Relaxed structures: SnSi3C2Ge2

One point defect at a time was put into SnSi3C2Ge2: Ge vacancy (site 1 of 2); Ge-on-Sn antisite. The perfect cell has 32 atoms. Its lattice was held, and the atoms relaxed.

A neutral Ge vacancy (site 1 of 2) in SnSi3C2Ge2 (P3m1), 32-atom cell, relaxed in PBEsol (VASP):
{"group": "P3m1", "cell": {"a": 7.189, "c": 12.054}, "sites": [["C", "1b", "1/3", "2/3", 0.7452], ["C", "1c", "2/3", "1/3", 0.9962], ["C", "3d", 0.1709, 0.3419, 0.9974], ["C", "3d", 0.3322, 0.1661, 0.7523], ["Ge", "1c", "2/3", "1/3", 0.5105], ["Ge", "3d", 0.0149, 0.5074, 0.2411], ["Ge", "3d", 0.1655, 0.331, 0.4989], ["Si", "1a", 0, 0, 0.0596], ["Si", "1b", "1/3", "2/3", 0.5887], ["Si", "1c", "2/3", "1/3", 0.3145], ["Si", "3d", 0.0065, 0.5032, 0.0403], ["Si", "3d", 0.1209, 0.2418, 0.3016], ["Si", "3d", 0.3256, 0.1628, 0.5968], ["Sn", "1c", "2/3", "1/3", 0.814], ["Sn", "3d", 0.1676, 0.3352, 0.8148]]}

A neutral Ge-on-Sn antisite in SnSi3C2Ge2 (P3m1), 32-atom cell, relaxed in PBEsol (VASP):
{"group": "P3m1", "cell": {"a": 7.189, "c": 12.054}, "sites": [["C", "1a", 0, 0, 0.9831], ["C", "1c", "2/3", "1/3", 0.7503], ["C", "3d", 0.1569, 0.3138, 0.7551], ["C", "3d", 0.5014, 0.0027, 0.9942], ["Ge", "1a", 0, 0, 0.508], ["Ge", "1a", 0, 0, 0.8134], ["Ge", "1b", "1/3", "2/3", 0.2339], ["Ge", "3d", 0.0028, 0.5014, 0.5128], ["Ge", "3d", 0.3337, 0.1668, 0.2331], ["Si", "1a", 0, 0, 0.3133], ["Si", "1b", "1/3", "2/3", 0.0353], ["Si", "1c", "2/3", "1/3", 0.5938], ["Si", "3d", 0.0004, 0.5002, 0.3157], ["Si", "3d", 0.1637, 0.3273, 0.5973], ["Si", "3d", 0.3352, 0.1676, 0.0336], ["Sn", "3d", 0.5004, 0.0009, 0.8118]]}
